Relaxed structures: MgSm2Y

In MgSm2Y, every Mg atom was replaced by Zn or Cd. Each began in the structure of MgSm2Y, and the atoms and the lattice relaxed within its symmetry.

MgSm2Y (P4mm), spin-polarized, relaxed in HSE06:
{"group": "P4mm", "cell": {"a": 3.95, "c": 9.717}, "sites": [["Mg", "1b", 0.5, 0.5, 0.7487], ["Sm", "1a", 0, 0, 0.9746], ["Sm", "1b", 0.5, 0.5, 0.3047], ["Y", "1a", 0, 0, 0.568]]}

MgSm2Y (P4mm), spin-polarized, relaxed in HISS:
{"group": "P4mm", "cell": {"a": 3.969, "c": 9.797}, "sites": [["Mg", "1b", 0.5, 0.5, 0.7477], ["Sm", "1a", 0, 0, 0.9739], ["Sm", "1b", 0.5, 0.5, 0.3061], ["Y", "1a", 0, 0, 0.5682]]}

ZnSm2Y (P4mm), spin-polarized, relaxed in HISS:
{"group": "P4mm", "cell": {"a": 3.796, "c": 9.725}, "sites": [["Sm", "1a", 0, 0, 0.9555], ["Sm", "1b", 0.5, 0.5, 0.3009], ["Y", "1a", 0, 0, 0.5949], ["Zn", "1b", 0.5, 0.5, 0.7446]]}

ZnSm2Y (P4mm), held on the lattice of MgSm2Y, spin-polarized, relaxed in PBEsol:
{"group": "P4mm", "cell": {"a": 3.697, "c": 8.98}, "sites": [["Sm", "1a", 0, 0, 0.9697], ["Sm", "1b", 0.5, 0.5, 0.2846], ["Y", "1a", 0, 0, 0.5829], ["Zn", "1b", 0.5, 0.5, 0.7586]]}

ZnSm2Y (P4mm), held on the lattice of MgSm2Y, spin-polarized, relaxed in HISS:
{"group": "P4mm", "cell": {"a": 3.967, "c": 9.793}, "sites": [["Sm", "1a", 0, 0, 0.9536], ["Sm", "1b", 0.5, 0.5, 0.3103], ["Y", "1a", 0, 0, 0.5952], ["Zn", "1b", 0.5, 0.5, 0.7367]]}
